Computed properties of Hf2CN4 (P-3m1)

The starting structure is a calculated one, made by putting other elements into a structure from the Materials Project or the Crystallography Open Database and relaxing it with the learned potential PET-OMat.

We optimised the atoms and lattice with plane-wave HSE06 in our DFT code, keeping the symmetry. For comparison we relaxed it with r2SCAN (our DFT code) and the machine-learned potential PET-OMat-S+D3(BJ).

Computing times, on virtual CPUs of a shared AMD EPYC server
Method | k-points | One run
HSE06 (our DFT code) | 8×8×3 | 46 s on 2 CPUs
HSE06 (VASP) | 4×4×2 | not given
r2SCAN (our DFT code) | 8×8×3 | 19 s on 1 CPU
SCAN+rVV10 (VASP) | 8×8×3 | not given
GLLB-SC (GPAW) | 8×8×3 | not given
r2SCAN0 (our DFT code) | 5×5×2 | 43 s on 1 CPU
HSE06+BSE (VASP) | 11×11×4 | not given
PET-OMat-S+D3(BJ) | n/a | under 1 s on 1 CPU
One run is the wall time to compute the 7-atom cell from scratch, at fixed geometry with those k-points, plus any analysis of its bands, orbitals and charges, which differs between methods. Semilocal runs correct the energies, forces and stresses of HSE06 (VASP) for a coarse k-mesh, and a single run's time leaves them out. The time of a method with +BSE in its name includes its semilocal bands and screening, but not the run whose gap it borrows.

The formation energy's elemental references include diamond-cubic C.

The crystal is trigonal (P-3m1). Its primitive cell in fractional coordinates:
a, b, c = 3.521, 3.521, 8.023 Å; α, β, γ = 90°, 90°, 120°
C 0 0 0
N 0 0 0.1522
N 0 0 0.8478
N 0.3333 0.6667 0.6058
N 0.6667 0.3333 0.3942
Hf 0.3333 0.6667 0.3362
Hf 0.6667 0.3333 0.6638

Hf has 7 N at 2.09 to 2.51 Å.

Property | HSE06 | r2SCAN | PET-OMat-S+D3(BJ)
Band gap (eV) | 3.53 | 2.81 | n/a
Formation energy (eV/atom) | −1.173 | −1.309 | −1.282
Volume per atom (Å³) | 12.30 | 12.29 | 12.19
Bulk modulus (GPa) | n/a | n/a | 176
Harmonic-mean electron mass (m_e) | 0.887 | 0.902 | n/a
Harmonic-mean hole mass (m_e) | 1.29 | 1.38 | n/a

In HSE06 the gap is indirect. Local-orbital LDA in the program PySCF disagrees on the harmonic-mean electron mass, giving 1.196 m_e. LDA in the program GPAW disagrees on the harmonic-mean electron mass, giving 1.165 m_e. Excitons were added by the Bethe-Salpeter equation (HSE06+BSE, in VASP), on r2SCAN bands moved rigidly to the gap of HSE06. In tests, such excitons' binding energies lay 10 to 90% above those of published calculations. The ions are held still. In a polar crystal their screening weakens the real binding, at times severalfold if it is well under 1 eV. The equation's k-mesh and limited bands can put its refractive index 5% off, or 10% near the absorption edge. HSE06's gap is often 1 to 3 eV too narrow in a wide-gap crystal, and about 1 eV in a thin film, which puts the excitons too low by as much, and an index up to 15% too high. In HSE06+BSE, the lowest direct exciton's binding energy is 0.35 eV and the mean refractive index at 589 nm is 2.55. The binding energy counts from the smallest direct gap, and that exciton is dark or weak.

At 0 K, PBEsol in the program VASP finds no imaginary vibration at the zone centre.